Hexagonal Na3Li3Sb2 from first principles

Na3Li3Sb2 was derived from Na3Sb (P63/mmc) by replacing 50% of the Na by Li in an ordered pattern.

Structure relaxed by PBEsol in the program VASP. Also run on that structure: mBJ (VASP). Relaxed separately: the machine-learned potential PET-OMAD-S.

Computing times, on virtual CPUs of a shared server
Method | k-points | One run
PBEsol (VASP) | 5×5×3 | 32 s on 1 CPU
mBJ (VASP) | 5×5×3 | 44 s on 1 CPU
PET-OMAD-S | n/a | under 1 s on 1 CPU
One run is the wall time to compute the 8-atom cell from scratch, at fixed geometry with those k-points, plus any analysis of its bands, orbitals and charges, which differs between methods.

data_Na3Li3Sb2
_symmetry_space_group_name_H-M 'P-6m2'
_symmetry_Int_Tables_number 187
_cell_length_a 5.022
_cell_length_b 5.022
_cell_length_c 8.955
_cell_angle_alpha 90
_cell_angle_beta 90
_cell_angle_gamma 120
loop_
_atom_site_label
_atom_site_fract_x
_atom_site_fract_y
_atom_site_fract_z
Li1 0.3333 0.6667 0.3373
Na1 0.6667 0.3333 0.1663
Li2 0 0 0
Na2 0 0 0.5
Sb1 0.6667 0.3333 0.5
Sb2 0.3333 0.6667 0

At 0 K, PBEsol finds it unstable, with imaginary vibration in a supercell of 32 atoms (down to 45i cm⁻¹), though PBEsol in the program GPAW finds no imaginary vibration at the zone centre.

Band gap (eV): PBEsol gives 0.97, mBJ gives 1.95
Formation energy (eV/atom): PBEsol gives −0.472, PET-OMAD-S gives −0.480
Volume per atom (Å³): PBEsol gives 24.45, PET-OMAD-S gives 24.39
Bulk modulus (GPa): PBEsol gives 24, PET-OMAD-S gives 22
Harmonic-mean electron mass (m_e): PBEsol gives 0.122, mBJ gives 0.436
Harmonic-mean hole mass (m_e): PBEsol gives 0.32, mBJ gives 0.54
Shear modulus (GPa): PBEsol gives 13, PET-OMAD-S gives 12

In PBEsol the gap is direct; the valence edge is mainly Sb p; the conduction edge is mainly Sb s and Na s. Local-orbital BLYP+D3(BJ) in the program SIESTA disagrees on the volume per atom, giving 22.02 Å³.